Computed properties of SbS2H (R3m)

This crystal was built from TaS2H (R3m) by replacing Ta by Sb.

How was it computed?
Structure relaxed by r2SCAN+D3(BJ) in our DFT code. Relaxed separately: the hybrid HSE06+D3(BJ) (our DFT code) and rVV10 (our DFT code).

Computing times, on virtual CPUs of a shared AMD EPYC server
Method | k-points | One run
r2SCAN+D3(BJ) (our DFT code) | 13×13×13 | 70 s on 1 CPU
r2SCAN+D3(BJ) (VASP) | 13×13×13 | not given
rVV10 (our DFT code) | 13×13×13 | 46 s on 1 CPU
r2SCAN (our DFT code) | 13×13×13 | 41 s on 1 CPU
rMS-RPBEl (VASP) | 13×13×13 | not given
HSE12s+SOC (our DFT code) | 12×12×12 | 4.2 min on 16 CPUs
HSE06+D3(BJ) (our DFT code) | 12×12×12 | 47 s on 8 CPUs
RPA@r2SCAN (VASP) | n/a | not given
One run is the wall time to compute the 4-atom cell from scratch, at fixed geometry with those k-points, plus any analysis of its bands, orbitals and charges, which differs between methods. The RPA's time for a cell covers about twenty starts of its program, on the primitive cell and several k-meshes, which count as one run.

The cell's proportions changed by 32% as it relaxed. A machine-learned potential finds that this structure, once disturbed, distorts and gains at least 262 meV per atom. The formation energy's elemental references include the S8 molecule. HSE06+D3(BJ) (our DFT code): In tests on layered crystals, this functional made a layer's own lattice about 1% too small, and put the layers about 3% too close. The Fermi velocity is from interpolated bands, which at times puts it 10 to 20% too low. HSE06+D3(BJ) tends to make a metal's bands too wide and its moments too large, so a GGA is often nearer to measurement. The density of states is a broadened average over interpolated bands, and can be 20% or more from the value at the Fermi level itself.

Where are the atoms?
The crystal is trigonal (R3m). Its primitive cell in JSON:
{"lattice_angstrom": [[1.8541, 3.2114, 0.0], [-1.8541, 3.2114, 0.0], [0.0, -2.141, 5.3188]], "species": ["H", "S", "S", "Sb"], "fractional": [[0.6652, 0.6652, 0.9956], [0.4424, 0.4424, 0.3272], [0.2275, 0.2275, 0.6824], [0.9982, 0.9982, 0.9947]]}

What does the calculation predict?
Method | Formation energy (eV/atom) | Volume per atom (Å³) | Density of states at E_F (states/eV per atom) | Mean Fermi velocity (10⁵ m/s)
r2SCAN+D3(BJ) | 0.399 | 15.84 | 0.62 | 4.4
HSE06+D3(BJ) | 0.412 | 14.97 | 0.50 | 5.0
rVV10 | 0.353 | 17.14 | 0.71 | 4.1

It has no band gap in r2SCAN+D3(BJ), and the states at the Fermi level are mainly S p. It has none in HSE12s+SOC or HSE06+D3(BJ) either.

What is known of its stability?
In r2SCAN+D3(BJ) it is unstable against its elements. The RPA's numerical error is about 5 meV per atom in a crystal with a clear gap and 15 in one without, or at times three times that, so it doesn't resolve smaller differences. In RPA@r2SCAN (VASP), at the r2SCAN+D3(BJ) geometry, this crystal's formation energy from the elements is 0.445 eV/atom.